Orthorhombic CsLaHfZrO6 from first principles

This crystal was built from CsLaZr2O6 (Cm; itself made from BaTiO3 by substitution) by making a 2 + 2 superlattice of Zr and Hf (100) planes (on the ordered crystal's own axes).

How was it computed?
Our DFT code relaxed the cell in PBE, with our DFT code's soft PAW datasets, plane waves to 420 eV, Gaussian smearing of 0.02 eV. That geometry also served for the hybrid HSE06@PBE (GPAW).

Computing times, on virtual CPUs of a shared Intel Xeon (Granite Rapids) server
Method | k-points | One run
PBE (our DFT code) | 5×5×1 | 3.4 min on 1 CPU
r2SCAN (our DFT code) | 5×5×1 | 2.2 min on 1 CPU
HSE06@PBE (GPAW) | 3×3×1 | not given
One run is the wall time to compute the 20-atom cell from scratch, at fixed geometry with those k-points, plus any analysis of its bands, orbitals and charges, which differs between methods.

The HSE06@PBE k-mesh misses a band edge, which was reached by a step of 0.21 eV along the PBE bands.

Where are the atoms?
{"space_group": "Amm2 (No. 38)", "abc_angstrom": [16.766, 5.927, 5.978], "angles": [90, 90, 90], "sites": [["O", "8f", 0.3582, 0.2538, 0.2639], ["O", "8f", 0.1435, 0.2549, 0.266], ["O", "2b", 0.5, 0, 0.508], ["O", "2a", 0, 0, 0.5085], ["O", "4c", 0.251, 0, 0.5341], ["Hf", "4c", 0.3751, 0, 0.4984], ["Zr", "4c", 0.1258, 0, 0.4982], ["Cs", "2b", 0.5, 0, 0.0048], ["Cs", "2a", 0, 0, 0.0051], ["La", "4c", 0.251, 0, 0.9542]]}

What does the calculation predict?
Property | Method and value
Band gap (eV) | PBE gives 3.15, HSE06@PBE gives 5.13
Formation energy (eV/atom) | PBE gives −3.135
Volume per atom (Å³) | PBE gives 14.85
Harmonic-mean electron mass (m_e) | PBE gives 0.821

In PBE the gap is indirect; the valence edge is mainly O p; the conduction edge is mainly Zr d.

What is known of its stability?
At 0 K, the machine-learned potential MACE-MPA-0+D3(BJ) finds it unstable, with imaginary vibration at the zone centre (down to 38i cm⁻¹).